Relaxed structures: Ta2SiGe3

Superlattices of Ta2SiGe3 and Zr2SiGe3 were built with (001) interfaces. Each has n planes of Ta and then n of Zr, and n was varied. Indices refer to the conventional cell of the ordered crystal (Amm2). On the tetragonal axes of the simpler crystal in which Si and Ge aren't told apart, (001) is of the type {001}. Each stands free: its atoms and lattice relaxed, so the two kinds of layer share one in-plane lattice. The two pure crystals are given unstrained, in the same structure.

Ta2SiGe3 (Amm2), relaxed in HISS:
{"group": "Amm2", "cell": {"a": 4.713, "b": 4.712, "c": 8.338}, "sites": [["Ge", "2a", 0, 0, 0.3332], ["Ge", "2a", 0, 0, 0.6659], ["Ge", "2b", 0.5, 0, 0.835], ["Si", "2b", 0.5, 0, 0.1632], ["Ta", "2a", 0, 0, 0.0024], ["Ta", "2b", 0.5, 0, 0.5003]]}

ZrTaSiGe3 (Pmm2), 1 + 1 superlattice, relaxed in PBEsol:
{"group": "Pmm2", "cell": {"a": 4.731, "b": 4.732, "c": 8.802}, "sites": [["Ge", "1a", 0, 0, 0.3428], ["Ge", "1a", 0, 0, 0.6595], ["Ge", "1b", 0, 0.5, 0.1868], ["Ge", "1b", 0, 0.5, 0.8143], ["Ge", "1c", 0.5, 0, 0.1864], ["Ge", "1d", 0.5, 0.5, 0.6574], ["Si", "1c", 0.5, 0, 0.8113], ["Si", "1d", 0.5, 0.5, 0.3473], ["Ta", "1b", 0, 0.5, 0.4979], ["Ta", "1c", 0.5, 0, 0.4999], ["Zr", "1a", 0, 0, 0.9975], ["Zr", "1d", 0.5, 0.5, 0.999]]}

ZrTaSiGe3 (Pmm2), 1 + 1 superlattice, relaxed in HISS:
{"group": "Pmm2", "cell": {"a": 4.725, "b": 4.726, "c": 8.833}, "sites": [["Ge", "1a", 0, 0, 0.3443], ["Ge", "1a", 0, 0, 0.6581], ["Ge", "1b", 0, 0.5, 0.1906], ["Ge", "1b", 0, 0.5, 0.8103], ["Ge", "1c", 0.5, 0, 0.1903], ["Ge", "1d", 0.5, 0.5, 0.6559], ["Si", "1c", 0.5, 0, 0.807], ["Si", "1d", 0.5, 0.5, 0.3491], ["Ta", "1b", 0, 0.5, 0.498], ["Ta", "1c", 0.5, 0, 0.5], ["Zr", "1a", 0, 0, 0.9974], ["Zr", "1d", 0.5, 0.5, 0.999]]}

ZrTaSiGe3 (Pmm2), 1 + 1 superlattice, relaxed in HSE06:
{"group": "Pmm2", "cell": {"a": 4.745, "b": 4.747, "c": 8.858}, "sites": [["Ge", "1a", 0, 0, 0.3442], ["Ge", "1a", 0, 0, 0.6581], ["Ge", "1b", 0, 0.5, 0.1893], ["Ge", "1b", 0, 0.5, 0.8116], ["Ge", "1c", 0.5, 0, 0.189], ["Ge", "1d", 0.5, 0.5, 0.6561], ["Si", "1c", 0.5, 0, 0.8084], ["Si", "1d", 0.5, 0.5, 0.3492], ["Ta", "1b", 0, 0.5, 0.4979], ["Ta", "1c", 0.5, 0, 0.4999], ["Zr", "1a", 0, 0, 0.9973], ["Zr", "1d", 0.5, 0.5, 0.9989]]}

ZrTaSiGe3 (Pmm2), 2 + 2 superlattice, relaxed in r2SCAN:
{"group": "Pmm2", "cell": {"a": 4.757, "b": 4.759, "c": 17.706}, "sites": [["Ge", "1a", 0, 0, 0.1783], ["Ge", "1a", 0, 0, 0.3358], ["Ge", "1a", 0, 0, 0.6499], ["Ge", "1a", 0, 0, 0.8394], ["Ge", "1b", 0, 0.5, 0.1006], ["Ge", "1b", 0, 0.5, 0.4153], ["Ge", "1b", 0, 0.5, 0.573], ["Ge", "1b", 0, 0.5, 0.9117], ["Ge", "1c", 0.5, 0, 0.1006], ["Ge", "1c", 0.5, 0, 0.5717], ["Ge", "1d", 0.5, 0.5, 0.3349], ["Ge", "1d", 0.5, 0.5, 0.8389], ["Si", "1c", 0.5, 0, 0.4169], ["Si", "1c", 0.5, 0, 0.9092], ["Si", "1d", 0.5, 0.5, 0.1809], ["Si", "1d", 0.5, 0.5, 0.6482], ["Ta", "1a", 0, 0, 0.4929], ["Ta", "1b", 0, 0.5, 0.2552], ["Ta", "1c", 0.5, 0, 0.2564], ["Ta", "1d", 0.5, 0.5, 0.4938], ["Zr", "1a", 0, 0, 0.005], ["Zr", "1b", 0, 0.5, 0.7422], ["Zr", "1c", 0.5, 0, 0.7432], ["Zr", "1d", 0.5, 0.5, 0.0059]]}

ZrTaSiGe3 (Pmm2), 2 + 2 superlattice, relaxed in PBEsol:
{"group": "Pmm2", "cell": {"a": 4.73, "b": 4.731, "c": 17.579}, "sites": [["Ge", "1a", 0, 0, 0.1767], ["Ge", "1a", 0, 0, 0.3356], ["Ge", "1a", 0, 0, 0.6519], ["Ge", "1a", 0, 0, 0.8391], ["Ge", "1b", 0, 0.5, 0.0986], ["Ge", "1b", 0, 0.5, 0.4155], ["Ge", "1b", 0, 0.5, 0.5744], ["Ge", "1b", 0, 0.5, 0.9118], ["Ge", "1c", 0.5, 0, 0.0986], ["Ge", "1c", 0.5, 0, 0.5734], ["Ge", "1d", 0.5, 0.5, 0.3348], ["Ge", "1d", 0.5, 0.5, 0.8386], ["Si", "1c", 0.5, 0, 0.4169], ["Si", "1c", 0.5, 0, 0.91], ["Si", "1d", 0.5, 0.5, 0.179], ["Si", "1d", 0.5, 0.5, 0.6504], ["Ta", "1a", 0, 0, 0.4935], ["Ta", "1b", 0, 0.5, 0.2546], ["Ta", "1c", 0.5, 0, 0.2557], ["Ta", "1d", 0.5, 0.5, 0.4945], ["Zr", "1a", 0, 0, 0.0044], ["Zr", "1b", 0, 0.5, 0.7431], ["Zr", "1c", 0.5, 0, 0.7439], ["Zr", "1d", 0.5, 0.5, 0.0053]]}

ZrTaSiGe3 (Pmm2), 2 + 2 superlattice, relaxed in HISS:
{"group": "Pmm2", "cell": {"a": 4.722, "b": 4.724, "c": 17.665}, "sites": [["Ge", "1a", 0, 0, 0.1789], ["Ge", "1a", 0, 0, 0.3362], ["Ge", "1a", 0, 0, 0.6491], ["Ge", "1a", 0, 0, 0.8391], ["Ge", "1b", 0, 0.5, 0.1014], ["Ge", "1b", 0, 0.5, 0.4149], ["Ge", "1b", 0, 0.5, 0.5725], ["Ge", "1b", 0, 0.5, 0.9119], ["Ge", "1c", 0.5, 0, 0.1015], ["Ge", "1c", 0.5, 0, 0.5714], ["Ge", "1d", 0.5, 0.5, 0.3354], ["Ge", "1d", 0.5, 0.5, 0.8389], ["Si", "1c", 0.5, 0, 0.4163], ["Si", "1c", 0.5, 0, 0.9092], ["Si", "1d", 0.5, 0.5, 0.1811], ["Si", "1d", 0.5, 0.5, 0.6473], ["Ta", "1a", 0, 0, 0.4928], ["Ta", "1b", 0, 0.5, 0.2554], ["Ta", "1c", 0.5, 0, 0.2565], ["Ta", "1d", 0.5, 0.5, 0.4937], ["Zr", "1a", 0, 0, 0.0053], ["Zr", "1b", 0, 0.5, 0.742], ["Zr", "1c", 0.5, 0, 0.743], ["Zr", "1d", 0.5, 0.5, 0.0061]]}

ZrTaSiGe3 (Pmm2), 2 + 2 superlattice, relaxed in HSE06:
{"group": "Pmm2", "cell": {"a": 4.744, "b": 4.745, "c": 17.704}, "sites": [["Ge", "1a", 0, 0, 0.1785], ["Ge", "1a", 0, 0, 0.336], ["Ge", "1a", 0, 0, 0.6499], ["Ge", "1a", 0, 0, 0.8386], ["Ge", "1b", 0, 0.5, 0.1005], ["Ge", "1b", 0, 0.5, 0.4152], ["Ge", "1b", 0, 0.5, 0.5729], ["Ge", "1b", 0, 0.5, 0.9121], ["Ge", "1c", 0.5, 0, 0.1007], ["Ge", "1c", 0.5, 0, 0.5719], ["Ge", "1d", 0.5, 0.5, 0.3352], ["Ge", "1d", 0.5, 0.5, 0.8384], ["Si", "1c", 0.5, 0, 0.4167], ["Si", "1c", 0.5, 0, 0.9097], ["Si", "1d", 0.5, 0.5, 0.1809], ["Si", "1d", 0.5, 0.5, 0.6484], ["Ta", "1a", 0, 0, 0.493], ["Ta", "1b", 0, 0.5, 0.2552], ["Ta", "1c", 0.5, 0, 0.2563], ["Ta", "1d", 0.5, 0.5, 0.4939], ["Zr", "1a", 0, 0, 0.005], ["Zr", "1b", 0, 0.5, 0.7423], ["Zr", "1c", 0.5, 0, 0.7431], ["Zr", "1d", 0.5, 0.5, 0.0059]]}

Zr2SiGe3 (Amm2), unstable to distortion according to a learned potential, relaxed in r2SCAN:
{"group": "Amm2", "cell": {"a": 4.841, "b": 4.748, "c": 9.239}, "sites": [["Ge", "2a", 0, 0, 0.3169], ["Ge", "2a", 0, 0, 0.6808], ["Ge", "2b", 0.5, 0, 0.8165], ["Si", "2b", 0.5, 0, 0.1843], ["Zr", "2a", 0, 0, 0.0015], ["Zr", "2b", 0.5, 0, 0.5]]}

Zr2SiGe3 (Amm2), unstable to distortion according to a learned potential, relaxed in PBEsol:
{"group": "Amm2", "cell": {"a": 4.785, "b": 4.757, "c": 9.112}, "sites": [["Ge", "2a", 0, 0, 0.3185], ["Ge", "2a", 0, 0, 0.6792], ["Ge", "2b", 0.5, 0, 0.8187], ["Si", "2b", 0.5, 0, 0.1821], ["Zr", "2a", 0, 0, 0.0017], ["Zr", "2b", 0.5, 0, 0.4998]]}

Zr2SiGe3 (Amm2), unstable to distortion according to a learned potential, relaxed in HISS:
{"group": "Amm2", "cell": {"a": 4.833, "b": 4.67, "c": 9.257}, "sites": [["Ge", "2a", 0, 0, 0.3169], ["Ge", "2a", 0, 0, 0.6811], ["Ge", "2b", 0.5, 0, 0.816], ["Si", "2b", 0.5, 0, 0.1846], ["Zr", "2a", 0, 0, 0.0014], ["Zr", "2b", 0.5, 0, 0.5]]}

Zr2SiGe3 (Amm2), unstable to distortion according to a learned potential, relaxed in HSE06:
{"group": "Amm2", "cell": {"a": 4.845, "b": 4.698, "c": 9.26}, "sites": [["Ge", "2a", 0, 0, 0.3178], ["Ge", "2a", 0, 0, 0.6801], ["Ge", "2b", 0.5, 0, 0.8169], ["Si", "2b", 0.5, 0, 0.1835], ["Zr", "2a", 0, 0, 0.0015], ["Zr", "2b", 0.5, 0, 0.5]]}
